Relaxed structures: Hf3Cu2Zn3

In Hf3Cu2Zn3, one Cu atom in 6 was replaced by Fe, Ag or Cd. All runs used one cell of 24 atoms, in which the atoms and the lattice relaxed.

Hf3Cu2Zn3 (P-62m), relaxed in r2SCAN+rVV10:
{"group": "P-62m", "cell": {"a": 6.544, "c": 3.554}, "sites": [["Cu", "2c", "1/3", "2/3", 0], ["Hf", "3g", 0, 0.3995, 0.5], ["Zn", "3f", 0, 0.7653, 0]]}

Fe substituting for Cu in Hf3Cu2Zn3 (P-62m), 1 in 6, relaxed in r2SCAN:
{"group": "R3", "cell": {"a": 11.391, "c": 10.641}, "sites": [["Cu", "3a", 0, 0, 0.5016], ["Cu", "3a", 0, 0, 0.8394], ["Cu", "9b", 0.0028, 0.6632, 0.1666], ["Fe", "3a", 0, 0, 0.1629], ["Hf", "9b", 0.1908, 0.1287, 0.3222], ["Hf", "9b", 0.196, 0.1316, 0.0089], ["Hf", "9b", 0.197, 0.132, 0.6683], ["Zn", "9b", 0.072, 0.4873, 0.8303], ["Zn", "9b", 0.0772, 0.2547, 0.5003], ["Zn", "9b", 0.0776, 0.2526, 0.8354]]}

Fe substituting for Cu in Hf3Cu2Zn3 (P-62m), 1 in 6, relaxed in PBEsol:
{"group": "R3", "cell": {"a": 11.337, "c": 10.546}, "sites": [["Cu", "3a", 0, 0, 0.5034], ["Cu", "3a", 0, 0, 0.8364], ["Cu", "9b", 0.0025, 0.6639, 0.1667], ["Fe", "3a", 0, 0, 0.1631], ["Hf", "9b", 0.1903, 0.1282, 0.323], ["Hf", "9b", 0.1949, 0.1314, 0.0083], ["Hf", "9b", 0.1986, 0.1327, 0.6682], ["Zn", "9b", 0.0722, 0.4869, 0.8299], ["Zn", "9b", 0.0776, 0.2548, 0.5011], ["Zn", "9b", 0.0778, 0.2532, 0.8352]]}

Fe substituting for Cu in Hf3Cu2Zn3 (P-62m), 1 in 6, relaxed in r2SCAN+rVV10:
{"group": "R3", "cell": {"a": 11.349, "c": 10.596}, "sites": [["Cu", "3a", 0, 0, 0.5015], ["Cu", "3a", 0, 0, 0.839], ["Cu", "9b", 0.0027, 0.6633, 0.1666], ["Fe", "3a", 0, 0, 0.163], ["Hf", "9b", 0.1912, 0.1286, 0.3226], ["Hf", "9b", 0.1962, 0.1316, 0.0086], ["Hf", "9b", 0.1974, 0.132, 0.6683], ["Zn", "9b", 0.0721, 0.4873, 0.8303], ["Zn", "9b", 0.0772, 0.2548, 0.5004], ["Zn", "9b", 0.0776, 0.2527, 0.8354]]}

Ag substituting for Cu in Hf3Cu2Zn3 (P-62m), 1 in 6, relaxed in r2SCAN:
{"group": "R3", "cell": {"a": 11.37, "c": 10.905}, "sites": [["Ag", "3a", 0, 0, 0.1389], ["Cu", "3a", 0, 0, 0.4991], ["Cu", "3a", 0, 0, 0.8628], ["Cu", "9b", 0.0069, 0.6695, 0.166], ["Hf", "9b", 0.1899, 0.7476, 0.6624], ["Hf", "9b", 0.1918, 0.1259, 0.673], ["Hf", "9b", 0.196, 0.1357, 0.3305], ["Zn", "9b", 0.0706, 0.4824, 0.8379], ["Zn", "9b", 0.0749, 0.2508, 0.4907], ["Zn", "9b", 0.0798, 0.2528, 0.8391]]}

Ag substituting for Cu in Hf3Cu2Zn3 (P-62m), 1 in 6, relaxed in PBEsol:
{"group": "R3", "cell": {"a": 11.319, "c": 10.802}, "sites": [["Ag", "3a", 0, 0, 0.4705], ["Cu", "3a", 0, 0, 0.1982], ["Cu", "3a", 0, 0, 0.8324], ["Cu", "9b", 0.0075, 0.6694, 0.4994], ["Hf", "9b", 0.1891, 0.7485, 0.9964], ["Hf", "9b", 0.191, 0.125, 0.0067], ["Hf", "9b", 0.1953, 0.1354, 0.663], ["Zn", "9b", 0.0706, 0.4825, 0.1706], ["Zn", "9b", 0.0746, 0.2508, 0.8226], ["Zn", "9b", 0.0797, 0.2525, 0.1743]]}

Ag substituting for Cu in Hf3Cu2Zn3 (P-62m), 1 in 6, relaxed in r2SCAN+rVV10:
{"group": "R3", "cell": {"a": 11.323, "c": 10.869}, "sites": [["Ag", "3a", 0, 0, 0.4725], ["Cu", "3a", 0, 0, 0.1961], ["Cu", "3a", 0, 0, 0.8325], ["Cu", "9b", 0.007, 0.6694, 0.4994], ["Hf", "9b", 0.1901, 0.748, 0.9959], ["Hf", "9b", 0.192, 0.1256, 0.0063], ["Hf", "9b", 0.1962, 0.1357, 0.6637], ["Zn", "9b", 0.0706, 0.4824, 0.1708], ["Zn", "9b", 0.0749, 0.2508, 0.824], ["Zn", "9b", 0.0799, 0.2528, 0.1729]]}

Cd substituting for Cu in Hf3Cu2Zn3 (P-62m), 1 in 6, relaxed in r2SCAN:
{"group": "R3", "cell": {"a": 11.354, "c": 11.015}, "sites": [["Cd", "3a", 0, 0, 0.4774], ["Cu", "3a", 0, 0, 0.1956], ["Cu", "3a", 0, 0, 0.8325], ["Cu", "9b", 0.0053, 0.6717, 0.4992], ["Hf", "9b", 0.1894, 0.7496, 0.9907], ["Hf", "9b", 0.1922, 0.1257, 0.0056], ["Hf", "9b", 0.1949, 0.7291, 0.3353], ["Zn", "9b", 0.0711, 0.4816, 0.1754], ["Zn", "9b", 0.075, 0.2507, 0.8221], ["Zn", "9b", 0.0801, 0.4942, 0.8365]]}

Cd substituting for Cu in Hf3Cu2Zn3 (P-62m), 1 in 6, relaxed in PBEsol:
{"group": "R3", "cell": {"a": 11.316, "c": 10.882}, "sites": [["Cd", "3a", 0, 0, 0.1413], ["Cu", "3a", 0, 0, 0.4976], ["Cu", "3a", 0, 0, 0.8659], ["Cu", "9b", 0.006, 0.6711, 0.1659], ["Hf", "9b", 0.1887, 0.7515, 0.6584], ["Hf", "9b", 0.1906, 0.1245, 0.6725], ["Hf", "9b", 0.1949, 0.7286, 0.0007], ["Zn", "9b", 0.0709, 0.4815, 0.8422], ["Zn", "9b", 0.0747, 0.2508, 0.4866], ["Zn", "9b", 0.0807, 0.2524, 0.8387]]}

Cd substituting for Cu in Hf3Cu2Zn3 (P-62m), 1 in 6, relaxed in r2SCAN+rVV10:
{"group": "R3", "cell": {"a": 11.313, "c": 10.966}, "sites": [["Cd", "3a", 0, 0, 0.4775], ["Cu", "3a", 0, 0, 0.1955], ["Cu", "3a", 0, 0, 0.832], ["Cu", "9b", 0.0053, 0.6714, 0.4993], ["Hf", "9b", 0.1898, 0.7501, 0.9911], ["Hf", "9b", 0.1923, 0.1254, 0.0054], ["Hf", "9b", 0.195, 0.7295, 0.3351], ["Zn", "9b", 0.0711, 0.4815, 0.1753], ["Zn", "9b", 0.0751, 0.2508, 0.8219], ["Zn", "9b", 0.0802, 0.4943, 0.8369]]}
